Relaxed structures: GeSb2Se2Te2

One point defect at a time was put into a sheet of GeSb2Se2Te2: Ge-on-Se antisite (next to 3 Sb); Sb vacancy (next to 6 Te). The perfect cell has 28 atoms. Its lattice was held, and the atoms relaxed.

A sheet of GeSb2Se2Te2, relaxed in PBEsol (GPAW):
28
Lattice="8.1205 0 0 -4.0603 7.0326 0 0 0 23.8815" pbc="T T F"
Se 0 0 6.56
Se 4.06 0 6.56
Se -2.03 3.516 6.56
Se 2.03 3.516 6.56
Sb 2.03 1.172 8.054
Sb 6.09 1.172 8.054
Sb 0 4.688 8.054
Sb 4.06 4.688 8.054
Te 0 2.344 10.108
Te 4.06 2.344 10.108
Te -2.03 5.86 10.108
Te 2.03 5.86 10.108
Sb 0 0 12.17
Sb 4.06 0 12.17
Sb -2.03 3.516 12.17
Sb 2.03 3.516 12.17
Te 2.03 1.172 13.983
Te 6.09 1.172 13.983
Te 0 4.688 13.983
Te 4.06 4.688 13.983
Ge 0 2.344 16.094
Ge 4.06 2.344 16.094
Ge -2.03 5.86 16.094
Ge 2.03 5.86 16.094
Se 0 0 17.287
Se 4.06 0 17.287
Se -2.03 3.516 17.287
Se 2.03 3.516 17.287

A neutral Ge-on-Se antisite (next to 3 Sb) in a sheet of GeSb2Se2Te2, 28-atom cell, relaxed in PBEsol (GPAW):
28
Lattice="8.1205 0 0 -4.0603 7.0326 0 0 0 23.8815" pbc="T T F"
Ge 0 0 6.354
Se 4.06 0.002 6.603
Se 2.032 3.515 6.603
Se 6.089 3.515 6.603
Sb 1.97 1.137 7.937
Sb 6.151 1.137 7.937
Sb 4.06 4.758 7.937
Sb 0 4.688 8.227
Te 0 2.303 10.135
Te 4.06 2.344 10.124
Te -2.066 5.881 10.135
Te 2.066 5.881 10.135
Sb 4.06 0.008 12.093
Sb 2.037 3.512 12.093
Sb 6.083 3.512 12.093
Sb 0 0 12.361
Te 2.063 1.191 14.029
Te 6.057 1.191 14.029
Te 0 4.688 13.987
Te 4.06 4.65 14.029
Ge 0 2.333 16.068
Ge -2.04 5.866 16.068
Ge 2.04 5.866 16.068
Ge 4.06 2.344 16.172
Se 0 0 17.296
Se -2.014 3.525 17.301
Se 2.014 3.525 17.301
Se 0 7.014 17.301

A neutral Sb vacancy (next to 6 Te) in a sheet of GeSb2Se2Te2, 28-atom cell, relaxed in PBEsol (GPAW):
27
Lattice="8.1205 0 0 -4.0603 7.0326 0 0 0 23.8815" pbc="T T F"
Se 0 0 6.586
Se -1.991 3.539 6.71
Se 1.991 3.539 6.71
Se 0 6.987 6.71
Sb 2.031 1.173 8.097
Sb 6.089 1.173 8.097
Sb 4.06 4.687 8.097
Sb 0 4.688 8.493
Te 4.06 2.344 10.124
Te 0 2.223 10.219
Te -2.135 5.921 10.219
Te 2.135 5.921 10.219
Sb 4.06 0.015 12.18
Sb 2.043 3.509 12.18
Sb 6.078 3.509 12.18
Te 1.947 1.124 13.928
Te 6.174 1.124 13.928
Te 4.06 4.785 13.928
Te 0 4.688 13.998
Ge 4.06 2.344 15.588
Ge 0 2.35 16.017
Ge -2.026 5.858 16.017
Ge 2.026 5.858 16.017
Se 4.06 0.029 17.134
Se 2.055 3.502 17.134
Se 6.066 3.502 17.134
Se 0 0 17.234
